Magnetic moments of Sc2HfCoB4 (C2/m)

The starting structure is that of Sc3IrC4 (C2/m), with Ir replaced by Co, the Sc on one of its sites replaced by Hf, and C replaced by B.

Method
VASP relaxed the atoms and the lattice in PBE, with PBE PAW potentials (B, Sc_sv, Co, Hf_pv), a 520 eV cutoff, Gaussian smearing of 0.1 eV and 5×5×5 k-points along the computed cell's own vectors. The spins are collinear and spin–orbit coupling is left out, so no moment has an orbital part. An atom's moment is the part within a sphere round it, so the atoms' moments needn't add up to the cell's.

Computing times, on virtual CPUs of a shared Intel Xeon server
Method | k-points | Work | Runs | Total CPU time
PBE (VASP) | 5×5×5 | 1 cell of 16 atoms, relaxed | 6 | 1.8 h
A total includes any relaxation, mostly from another method's geometry, and further runs for band edges, spin states, other properties or references, whose cells and meshes can differ.

The PBE formation energy is against the pure elements, each relaxed by the same method, and has no fitted corrections. In a test on known compounds, such values lay typically 0.05 eV per atom from measured enthalpies, and over 0.18 in one case of ten. It doesn't show whether the crystal is stable against other compounds.

Results
Net spin moment of the 16-atom cell: PBE gives 0.00 μB
Formation energy: PBE gives −0.355 eV/atom
Volume: PBE gives 12.72 Å³ per atom

In PBE the state given has no atom with a moment of 0.1 μB or more, and no gap or one of under 0.1 eV. Its spins started with sizes of 2.5 μB on Co. The crystal was first relaxed from a start with parallel spins, and one other pattern of signs was then tried at that geometry. That ended with much the same moments as the first. An order that wasn't tried may lie lower. The relaxation kept the symmetry of the atoms and their starting spins. Any distortions of under 0.02 Å were then averaged out.

Structure
The crystal is monoclinic (C2/m). Its 16-atom cell in JSON:
{"lattice_angstrom": [[2.9482, -6.0931, -0.026], [2.9482, 6.0931, -0.026], [-1.5481, 0.0, 5.6805]], "species": ["B", "B", "B", "B", "B", "B", "B", "B", "Sc", "Sc", "Sc", "Sc", "Co", "Co", "Hf", "Hf"], "fractional": [[0.4591, 0.699, 0.9059], [0.699, 0.4591, 0.9059], [0.301, 0.5409, 0.0941], [0.5409, 0.301, 0.0941], [0.0292, 0.7822, 0.5809], [0.9708, 0.2178, 0.4191], [0.7822, 0.0292, 0.5809], [0.2178, 0.9708, 0.4191], [0.2436, 0.2436, 0.7521], [0.1853, 0.8147, 0.0], [0.7564, 0.7564, 0.2479], [0.8147, 0.1853, 0.0], [0.2568, 0.2568, 0.2603], [0.7432, 0.7432, 0.7397], [0.3117, 0.6883, 0.5], [0.6883, 0.3117, 0.5]]}

Spin moments in μB, in the same order of atoms:
PBE: 0.00 0.00 0.00 0.00 0.00 0.00 0.00 0.00 0.00 0.00 0.00 0.00 0.00 0.00 0.00 0.00